Crystal record: SrLiAgO2 (P-4m2)

SrLiAgO2 was modelled from SrCu2O2 (I41/amd) by making a 2 + 2 superlattice of Cu and Li (001) planes, then replacing Cu by Ag.

HSE06: hybrid DFT (VASP), gave the structure
r2SCAN: meta-GGA DFT (VASP), relaxed for itself
SevenNet-0: machine-learned potential, relaxed for itself

Computing times, on virtual CPUs of a shared AMD EPYC server
Method | k-points | One run
HSE06 (VASP) | 3×3×2 | 10 min on 16 CPUs
r2SCAN (VASP) | 4×4×2 | 3.5 min on 4 CPUs
DD-r2SCANH (VASP) | 2×2×1 | 7.1 min on 2 CPUs
G0W0@r2SCAN (VASP) | 2×2×1 | 9.4 min on 16 CPUs
evGW0@PBEsol (VASP) | 2×2×1 | 11 min on 16 CPUs
SevenNet-0 | n/a | under 1 s on 1 CPU
One run is the wall time to compute the 20-atom cell from scratch, at fixed geometry with those k-points, plus any analysis of its bands, orbitals and charges, which differs between methods. One run of DD-r2SCANH (VASP) leaves out the run for its permittivity. Semilocal runs correct the energies, forces and stresses of HSE06 (VASP) for a coarse k-mesh, and a single run's time leaves them out.

The HSE06 k-mesh is coarse, which can put its gap about 0.1 eV off.

The crystal is tetragonal (P-4m2). Its primitive cell in fractional coordinates:
a, b, c = 5.48, 5.48, 10.31 Å; α, β, γ = 90°, 90°, 90°
O 0.5 0.5 0.7429
O 0 0 0.2792
O 0.5 0 0.9777
O 0 0.5 0.5056
O 0.5 0 0.5223
O 0 0.5 0.9944
O 0 0 0.7571
O 0.5 0.5 0.2208
Li 0 0.7564 0.8802
Li 0.7436 0.5 0.6198
Li 0 0.2436 0.8802
Li 0.2564 0.5 0.6198
Ag 0.5 0.2502 0.3718
Ag 0.2498 0 0.1281
Ag 0.5 0.7498 0.3718
Ag 0.7502 0 0.1281
Sr 0.5 0 0.75
Sr 0 0.5 0.25
Sr 0.5 0.5 0.9835
Sr 0 0 0.5165

Sr has 6 O at 2.35 to 2.76 Å.

At 0 K, SevenNet-0 finds it unstable against strain.

Property | Method and value
Band gap (eV) | HSE06 gives 3.07, r2SCAN gives 2.13
Formation energy (eV/atom) | HSE06 gives −1.599, r2SCAN gives −1.749, SevenNet-0 gives −1.579
Volume per atom (Å³) | HSE06 gives 15.48, r2SCAN gives 15.35, SevenNet-0 gives 15.80
Harmonic-mean electron mass (m_e) | r2SCAN gives 0.726
Harmonic-mean hole mass (m_e) | r2SCAN gives 0.90

In HSE06 the gap is nearly direct in this ordered cell. The self-consistent evGW0@PBEsol in the program VASP gives a band gap of 3.07 eV.